Tetragonal In2Te5 from first principles

This crystal was derived from Ga2Te5 (I4/m) by replacing Ga by In.

Method
PBEsol: plane-wave DFT (VASP), gave the structure
HSE06: hybrid DFT (VASP), at the PBEsol geometry
PET-MAD-S 1.6: machine-learned potential, relaxed for itself
r2SCAN: meta-GGA DFT (GPAW), at the PBEsol geometry

Computing times, on virtual CPUs of a shared server
Method | k-points | One run
PBEsol (VASP) | 5×5×5 | not given
r2SCAN (GPAW) | 5×5×5 | 4.5 min on 4 CPUs
HSE06 (VASP) | 3×3×3 | not given
PET-MAD-S 1.6 | n/a | under 1 s on 1 CPU
One run is the wall time to compute the 7-atom cell from scratch, at fixed geometry with those k-points, plus any analysis of its bands, orbitals and charges, which differs between methods.

The HSE06 k-mesh misses a band edge, which was reached by a step of 0.64 eV along the PBEsol bands. Spin-orbit coupling is left out of the properties listed below, though the crystal holds Te. In PBEsol, the conduction edge lies off the points of symmetry and was only roughly located, which at times puts the electron mass 10% or more off. In PBEsol, the valence edge lies off the points of symmetry and was only roughly located, which at times puts the hole mass 10% or more off.

Structure
data_In2Te5
_symmetry_space_group_name_H-M 'I4/m'
_symmetry_Int_Tables_number 87
_cell_length_a 7.987
_cell_length_b 7.987
_cell_length_c 7.292
_cell_angle_alpha 90
_cell_angle_beta 90
_cell_angle_gamma 90
loop_
_atom_site_label
_atom_site_fract_x
_atom_site_fract_y
_atom_site_fract_z
In1 0 0.5 0.25
Te1 0.3194 0.2019 0
Te2 0 0 0

In has 4 Te at 2.83 Å.

Stability
At 0 K, PBEsol finds no imaginary vibration at the zone centre.

Properties
Band gap (eV): PBEsol gives 0.74, HSE06 gives 1.43, r2SCAN gives 1.02
Formation energy (eV/atom): PBEsol gives −0.195, PET-MAD-S 1.6 gives −0.342
Volume per atom (Å³): PBEsol gives 33.22, PET-MAD-S 1.6 gives 36.11
Bulk modulus (GPa): PBEsol gives 20, PET-MAD-S 1.6 gives 16
Harmonic-mean electron mass (m_e): PBEsol gives 0.296
Harmonic-mean hole mass (m_e): PBEsol gives 0.29
Shear modulus (GPa): PBEsol gives 15, PET-MAD-S 1.6 gives 12
Debye temperature from elasticity (K): PBEsol gives 160, PET-MAD-S 1.6 gives 146

In PBEsol the gap is indirect; the valence edge is mainly Te p; the conduction edge is mainly In s and Te p.